Crystal record: ZrSnS2TeSe (Pm)

ZrSnS2TeSe was built from TiSnS2Se2 (Cm; itself made from SnSe2 by substitution) by replacing Ti by Zr, then making a 1 + 1 superlattice of Se and Te (100) planes (on the ordered crystal's own axes).

Method
Structure relaxed by r2SCAN+D3(BJ) in our DFT code. Also run on that structure: the hybrid HISS+SOC (our DFT code) and vdW-DF2 (VASP). Relaxed separately: rVV10 (our DFT code).

Computing times, on virtual CPUs of a shared AMD EPYC server
Method | k-points | One run
r2SCAN+D3(BJ) (our DFT code) | 8×5×3 | 3.1 min on 1 CPU
r2SCAN+D3(BJ) (VASP) | 8×5×3 | not given
rVV10 (our DFT code) | 8×5×3 | 2 min on 1 CPU
vdW-DF2 (VASP) | 8×5×3 | not given
r2SCAN+rVV10 (VASP) | 8×5×3 | not given
HSE06+D3(BJ) (our DFT code) | 8×5×3 | 1.8 min on 8 CPUs
HISS+SOC (our DFT code) | 8×5×3 | 7.5 min on 16 CPUs
One run is the wall time to compute the 12-atom cell from scratch, at fixed geometry with those k-points, plus any analysis of its bands, orbitals and charges, which differs between methods.

The formation energy's elemental references include the S8 molecule. HISS+SOC tends to make a metal's bands too wide and its moments too large, so a GGA is often nearer to measurement. HISS is a doubly range-separated hybrid on PBE, with exact exchange only at middle range. vdW-DF2 is the second nonlocal van der Waals functional, made for molecules. The density of states is a broadened average over interpolated bands, and can be 20% or more from the value at the Fermi level itself.

Structure
data_ZrSnS2TeSe
_symmetry_space_group_name_H-M 'Pm'
_symmetry_Int_Tables_number 6
_cell_length_a 6.696
_cell_length_b 3.753
_cell_length_c 12.51
_cell_angle_alpha 90
_cell_angle_beta 90.12
_cell_angle_gamma 90
loop_
_atom_site_label
_atom_site_fract_x
_atom_site_fract_y
_atom_site_fract_z
S1 0.8418 0.5 0.1072
S2 0.3421 0 0.6236
S3 0.327 0 0.1129
S4 0.8214 0.5 0.6318
Zr1 0.5011 0.5 0.0139
Zr2 0.0014 0 0.5406
Te1 0.7064 0 0.3645
Se1 0.1784 0.5 0.8711
Te2 0.1456 0.5 0.3725
Se2 0.6474 0 0.8748
Sn1 0.498 0.5 0.5031
Sn2 0.9894 0 0.9842

Properties
Property | r2SCAN+D3(BJ) | rVV10 | HISS+SOC | vdW-DF2
Formation energy (eV/atom) | −0.964 | −0.829 | n/a | n/a
Volume per atom (Å³) | 26.20 | 27.04 | n/a | n/a
Density of states within 0.4 eV of E_F (states/eV per atom) | 0.18 | 0.27 | 0.13 | 0.23

It has no band gap in r2SCAN+D3(BJ). It has none in HSE06+D3(BJ) or HISS+SOC either.